Relaxed structures: InGaN2

Films of InGaN2 with (010) faces were cut to different thicknesses. Each has the bulk's composition, and bare surfaces. Indices refer to the conventional cell of the ordered crystal (Cm). The in-plane lattice was held at the bulk's, and all atoms relaxed.

The (010) surface of InGaN2 (Cm), 5.0 Å film, relaxed in PBEsol (VASP):
24
Lattice="10.909 0 0 -0.0468 5.8403 0 0 0 16.347" pbc="T T F"
N 8.775 4.814 6.363
N 6.257 0.873 6.463
N 0.606 1.155 6.47
In 2.645 0.907 6.575
N 3.479 4.858 6.562
In 10.804 5.019 6.578
Ga 8.077 0.641 6.733
Ga 5.309 5.105 6.75
N 8.918 1.746 8.173
Ga 0.046 1.949 8.173
In 5.514 1.979 8.173
N 3.402 2.126 8.173
N 0.776 3.803 8.173
In 8.206 3.78 8.173
Ga 2.778 3.943 8.173
N 6.072 4.014 8.173
Ga 8.077 0.641 9.614
Ga 5.309 5.105 9.597
In 2.645 0.907 9.772
N 3.479 4.858 9.785
In 10.804 5.019 9.769
N 6.257 0.873 9.884
N 0.606 1.155 9.877
N 8.775 4.814 9.984

The (010) surface of InGaN2 (Cm), 6.7 Å film, relaxed in PBEsol (VASP):
32
Lattice="10.909 0 0 -0.0468 5.8403 0 0 0 18.0205" pbc="T T F"
N 8.746 4.888 6.307
N 0.609 1.13 6.393
In 10.783 5.01 6.531
In 2.629 0.862 6.633
N 6.244 0.854 6.553
N 3.502 4.842 6.665
Ga 8.074 0.696 6.787
Ga 5.309 5.101 6.928
Ga 0.01 1.961 8.023
N 8.906 1.822 8.128
N 0.76 3.792 8.055
In 8.179 3.846 8.062
Ga 2.749 3.869 8.142
In 5.497 1.978 8.179
N 3.386 2.059 8.198
N 6.06 4.014 8.306
N 0.629 1.094 9.715
In 0.019 4.898 9.841
N 8.817 4.979 9.823
Ga 8.227 0.949 9.879
N 3.428 4.742 9.892
In 2.748 0.926 9.959
N 6.238 0.872 9.965
Ga 5.441 4.881 9.997
Ga 10.787 2.181 11.092
Ga 2.597 3.616 11.233
N 8.98 1.922 11.356
In 8.06 3.782 11.388
In 5.352 2.09 11.489
N 0.766 3.774 11.467
N 6.04 4.05 11.627
N 3.315 1.968 11.713

The (010) surface of InGaN2 (Cm), 8.4 Å film, relaxed in PBEsol (VASP):
40
Lattice="10.909 0 0 -0.0468 5.8403 0 0 0 19.6939" pbc="T T F"
N 8.744 4.854 6.328
N 6.264 0.862 6.47
N 0.572 1.122 6.489
In 2.604 0.886 6.591
N 3.487 4.873 6.625
In 10.771 4.992 6.583
Ga 8.078 0.669 6.793
Ga 5.307 5.119 6.837
Ga 0.001 1.944 8.143
In 5.502 1.974 8.111
N 3.391 2.108 8.126
N 0.768 3.775 8.106
In 8.171 3.82 8.096
N 8.897 1.79 8.183
Ga 2.76 3.919 8.151
N 6.043 4.015 8.221
N 6.234 0.874 9.847
Ga 8.223 0.882 9.847
In 2.729 1.024 9.847
N 0.58 1.122 9.847
N 3.386 4.801 9.847
In 0.048 4.86 9.847
Ga 5.406 4.9 9.847
N 8.827 4.896 9.847
N 8.897 1.79 11.511
Ga 2.76 3.919 11.543
N 6.043 4.015 11.473
Ga 0.001 1.944 11.551
In 5.502 1.974 11.583
N 3.391 2.108 11.568
N 0.768 3.775 11.588
In 8.171 3.82 11.598
Ga 8.078 0.669 12.901
Ga 5.307 5.119 12.857
In 2.604 0.886 13.103
N 3.487 4.873 13.069
In 10.771 4.992 13.111
N 6.264 0.862 13.224
N 0.572 1.122 13.205
N 8.744 4.854 13.366
